Relaxed structures: Hg2AsF

Biaxial strain was applied to Hg2AsF in the (0001) plane. Positive strain is tensile. The atoms and the rest of the lattice relaxed, so that the only stress is the imposed one.

Hg2AsF (P-6m2), -1.5% biaxial strain in the (0001) plane, relaxed in PBE (Quantum ESPRESSO):
{"group": "P-6m2", "cell": {"a": 4.522, "c": 5.435}, "sites": [["As", "1b", 0, 0, 0.5], ["F", "1e", "2/3", "1/3", 0], ["Hg", "1a", 0, 0, 0], ["Hg", "1f", "2/3", "1/3", 0.5]]}

Hg2AsF (P-6m2), -0.75% biaxial strain in the (0001) plane, relaxed in PBE (Quantum ESPRESSO):
{"group": "P-6m2", "cell": {"a": 4.556, "c": 5.416}, "sites": [["As", "1b", 0, 0, 0.5], ["F", "1e", "2/3", "1/3", 0], ["Hg", "1a", 0, 0, 0], ["Hg", "1f", "2/3", "1/3", 0.5]]}

Hg2AsF (P-6m2), +0.75% biaxial strain in the (0001) plane, relaxed in PBE (Quantum ESPRESSO):
{"group": "P-6m2", "cell": {"a": 4.625, "c": 5.381}, "sites": [["As", "1b", 0, 0, 0.5], ["F", "1e", "2/3", "1/3", 0], ["Hg", "1a", 0, 0, 0], ["Hg", "1f", "2/3", "1/3", 0.5]]}

Hg2AsF (P-6m2), +1.5% biaxial strain in the (0001) plane, relaxed in PBE (Quantum ESPRESSO):
{"group": "P-6m2", "cell": {"a": 4.66, "c": 5.365}, "sites": [["As", "1b", 0, 0, 0.5], ["F", "1e", "2/3", "1/3", 0], ["Hg", "1a", 0, 0, 0], ["Hg", "1f", "2/3", "1/3", 0.5]]}

Hg2AsF (P-6m2), +1.5% biaxial strain in the (0001) plane, other dimensions held, relaxed in PBE (Quantum ESPRESSO):
{"group": "P-6m2", "cell": {"a": 4.66, "c": 5.398}, "sites": [["As", "1b", 0, 0, 0.5], ["F", "1e", "2/3", "1/3", 0], ["Hg", "1a", 0, 0, 0], ["Hg", "1f", "2/3", "1/3", 0.5]]}
